Magnetic moments of Mn5CoO8 (C2/m)

The starting structure is that of VMn5O8 (C2/m), with V replaced by Co.

Method
VASP relaxed the atoms and the lattice in PBE+U, with PBE PAW potentials (O, Mn_pv, Co), a 520 eV cutoff, Gaussian smearing of 0.05 eV, U = 3.9 eV on Mn d, U = 3.32 eV on Co d and 4×4×5 k-points along the computed cell's own vectors. r2SCAN was run once at that geometry, with no U, from the same starting spins. The spins are collinear and spin–orbit coupling is left out, so no moment has an orbital part. An atom's moment is the part within a sphere round it, so the atoms' moments needn't add up to the cell's. In a test, such moments on V to Ni lay typically 0.2 to 0.4 μB from measured ordered moments. In a test, a search of spin orders like the one below ended with antiparallel spins for three in four known antiferromagnets, and with parallel ones for seven in eight ferromagnets.

Computing times, on virtual CPUs of a shared server
Method | k-points | Work | Runs | Total CPU time
PBE+U (VASP) | 4×4×5 | 1 cell of 28 atoms, relaxed | 16 | 31 h
r2SCAN (VASP) | 4×4×5 | 1 cell of 28 atoms, fixed geometry | 1 | 4.7 h
A total includes any relaxation, mostly from another method's geometry, and further runs for band edges, spin states, other properties or references, whose cells and meshes can differ.

The PBE+U formation energy is against the pure elements, each relaxed by the same method but with no U on Mn or Co. It includes the fitted corrections of Wang et al. (2021) that the Materials Project uses: −0.687 eV for each O, −1.668 eV for each Mn and −1.638 eV for each Co. In a test on known compounds, such values lay typically 0.05 eV per atom from measured enthalpies, and over 0.18 in one case of ten. It doesn't show whether the crystal is stable against other compounds.

Structure
The crystal is monoclinic (C2/m). Its 28-atom cell in JSON:
{"lattice_angstrom": [[9.9603, -3.1694, -0.106], [9.9603, 3.1694, -0.106], [-1.0151, 0.0, 5.1279]], "species": ["O", "O", "O", "O", "O", "O", "O", "O", "O", "O", "O", "O", "O", "O", "O", "O", "Mn", "Mn", "Mn", "Mn", "Mn", "Mn", "Mn", "Mn", "Mn", "Mn", "Co", "Co"], "fractional": [[0.9349, 0.4214, 0.6104], [0.4214, 0.9349, 0.6104], [0.0651, 0.5786, 0.3896], [0.5786, 0.0651, 0.3896], [0.7795, 0.337, 0.9036], [0.337, 0.7795, 0.9036], [0.2205, 0.663, 0.0964], [0.663, 0.2205, 0.0964], [0.4252, 0.4252, 0.6087], [0.5748, 0.5748, 0.3913], [0.9473, 0.9473, 0.6594], [0.0527, 0.0527, 0.3406], [0.1746, 0.1746, 0.1327], [0.8254, 0.8254, 0.8673], [0.6867, 0.6867, 0.0923], [0.3133, 0.3133, 0.9077], [0.6391, 0.6391, 0.7384], [0.3609, 0.3609, 0.2616], [0.2424, 0.7576, 0.5], [0.7576, 0.2424, 0.5], [0.3808, 0.889, 0.2532], [0.889, 0.3808, 0.2532], [0.6192, 0.111, 0.7468], [0.111, 0.6192, 0.7468], [0.0, 0.0, 0.0], [0.5, 0.5, 0.0], [0.2126, 0.2126, 0.817], [0.7874, 0.7874, 0.183]]}

Spin moments in μB, in the same order of atoms:
PBE+U: −0.10 −0.10 −0.10 −0.10 0.02 0.02 0.02 0.02 −0.01 −0.01 0.12 0.12 −0.12 −0.12 0.04 0.04 −3.91 −3.91 4.57 4.57 3.96 3.96 3.96 3.96 −3.91 −3.82 −2.73 −2.73
r2SCAN: −0.12 −0.12 −0.12 −0.12 0.01 0.01 0.01 0.01 0.01 0.01 0.13 0.13 −0.09 −0.09 0.01 0.01 −3.75 −3.75 4.46 4.46 3.86 3.86 3.86 3.86 −3.77 −3.64 −2.72 −2.72

Results
Property | Method and value
Net spin moment of the 28-atom cell | PBE+U gives 4.00 μB, r2SCAN gives 3.96 μB
Formation energy | PBE+U gives −1.824 eV/atom
Volume | PBE+U gives 11.54 Å³ per atom

In PBE+U the state given has antiparallel spins that don't cancel, and a gap at the computed k-points. Its spins started with sizes of 5 μB on Mn and 0.6 μB on Co. The crystal was first relaxed from a start with parallel spins, and two other patterns of signs were then tried at that geometry. The lower lay 22 meV per atom of Co or Mn below the first state, so it was relaxed in its turn and is the one given. The first had parallel spins, with a net moment of 48.00 μB for this cell. An order that wasn't tried may lie lower. The relaxation kept the symmetry of the atoms and their starting spins. Any distortions of under 0.02 Å were then averaged out.